Relaxed structures: SnZnTe2

A second layer was laid on a sheet of SnZnTe2, in different stackings. The atoms and the in-plane lattice relaxed, and the threefold axis kept the layers from sliding.

A sheet of SnZnTe2, relaxed in r2SCAN+D3(BJ) (VASP):
4
Lattice="4.269 0 0 -2.1345 3.6971 0 0 0 18.3108" pbc="T T F"
Te 2.135 1.232 6.646
Sn 0 0 8.239
Zn 0 0 10.998
Te 2.135 1.232 11.706

A sheet of SnZnTe2, relaxed in PBE+D3(BJ) (GPAW):
4
Lattice="4.2673 0 0 -2.1336 3.6956 0 0 0 18.3108" pbc="T T F"
Te 2.134 1.232 6.634
Sn 0 0 8.241
Zn 0 0 10.99
Te 2.134 1.232 11.723

A sheet of SnZnTe2, two layers, parallel, Te over Zn, relaxed in r2SCAN+D3(BJ) (VASP):
8
Lattice="4.2737 0 0 -2.1368 3.7011 0 0 0 26.0642" pbc="T T F"
Te 2.137 1.234 6.286
Sn 0 0 7.871
Zn 0 0 10.626
Te 2.137 1.234 11.333
Te 0 0 14.728
Sn 0 2.467 16.315
Zn 0 2.467 19.075
Te 0 0 19.777

A sheet of SnZnTe2, two layers, parallel, Te over Zn, relaxed in PBE+D3(BJ) (GPAW):
8
Lattice="4.2729 0 0 -2.1365 3.7005 0 0 0 26.0642" pbc="T T F"
Te 2.136 1.233 6.401
Sn 0 0 7.996
Zn 0 0 10.728
Te 2.136 1.233 11.469
Te 0 0 14.602
Sn 0 2.467 16.2
Zn 0 2.467 18.944
Te 0 0 19.672

A sheet of SnZnTe2, two layers, parallel, Te over a hollow, relaxed in r2SCAN+D3(BJ) (VASP):
8
Lattice="4.2723 0 0 -2.1362 3.6999 0 0 0 26.0642" pbc="T T F"
Te 2.136 1.233 6.287
Sn 0 0 7.873
Zn 0 0 10.626
Te 2.136 1.233 11.333
Te 0 2.467 14.72
Sn 2.136 1.233 16.312
Zn 2.136 1.233 19.079
Te 0 2.467 19.78

A sheet of SnZnTe2, two layers, parallel, Te over a hollow, relaxed in PBE+D3(BJ) (GPAW):
8
Lattice="4.2691 0 0 -2.1346 3.6972 0 0 0 26.0642" pbc="T T F"
Te 2.135 1.232 6.4
Sn 0 0 7.997
Zn 0 0 10.73
Te 2.135 1.232 11.469
Te 0 2.465 14.593
Sn 2.135 1.232 16.199
Zn 2.135 1.232 18.946
Te 0 2.465 19.678

A sheet of SnZnTe2, two layers, turned 180°, Te over Te, relaxed in r2SCAN+D3(BJ) (VASP):
8
Lattice="4.2683 0 0 -2.1342 3.6965 0 0 0 26.7642" pbc="T T F"
Te 2.134 1.232 6.258
Sn 0 0 7.848
Zn 0 0 10.612
Te 2.134 1.232 11.319
Te 2.134 1.232 15.437
Sn 0 2.464 17.032
Zn 0 2.464 19.802
Te 2.134 1.232 20.503

A sheet of SnZnTe2, two layers, turned 180°, Te over Te, relaxed in PBE+D3(BJ) (GPAW):
8
Lattice="4.2637 0 0 -2.1318 3.6925 0 0 0 26.7642" pbc="T T F"
Te 2.132 1.231 6.353
Sn 0 0 7.954
Zn 0 0 10.692
Te 2.132 1.231 11.437
Te 2.132 1.231 15.329
Sn 0 2.462 16.939
Zn 0 2.462 19.686
Te 2.132 1.231 20.421

A sheet of SnZnTe2, two layers, turned 180°, Te over a hollow, relaxed in r2SCAN+D3(BJ) (VASP):
8
Lattice="4.2764 0 0 -2.1382 3.7034 0 0 0 26.0642" pbc="T T F"
Te 2.138 1.234 6.353
Sn 0 0 7.936
Zn 0 0 10.689
Te 2.138 1.234 11.393
Te 0 2.469 14.667
Sn 0 0 16.252
Zn 0 0 19.011
Te 0 2.469 19.71

A sheet of SnZnTe2, two layers, turned 180°, Te over a hollow, relaxed in PBE+D3(BJ) (GPAW):
8
Lattice="4.2774 0 0 -2.1387 3.7044 0 0 0 26.0642" pbc="T T F"
Te 2.139 1.235 6.487
Sn 0 0 8.078
Zn 0 0 10.81
Te 2.139 1.235 11.547
Te 0 2.47 14.523
Sn 0 0 16.117
Zn 0 0 18.863
Te 0 2.47 19.587
